Relaxed structures: WTaO4

The crystal structure of WTaO4 at 12 GPa was changed from I-4m2 to Pmn21 or F222. The composition was held, and the atoms and the lattice relaxed at 12 GPa within each structure's symmetry.

WTaO4 (Pmn21), at 12 GPa, relaxed in PBEsol (VASP):
{"group": "Pmn2_1", "cell": {"a": 3.94, "b": 3.94, "c": 8.199}, "sites": [["O", "2a", 0, 0.25, 0.5056], ["O", "2a", 0, 0.25, 0.9944], ["O", "2a", 0, 0.7499, 0.7566], ["O", "2a", 0, 0.75, 0.2433], ["Ta", "2a", 0, 0.75, 0.5], ["W", "2a", 0, 0.25, 0.25]]}
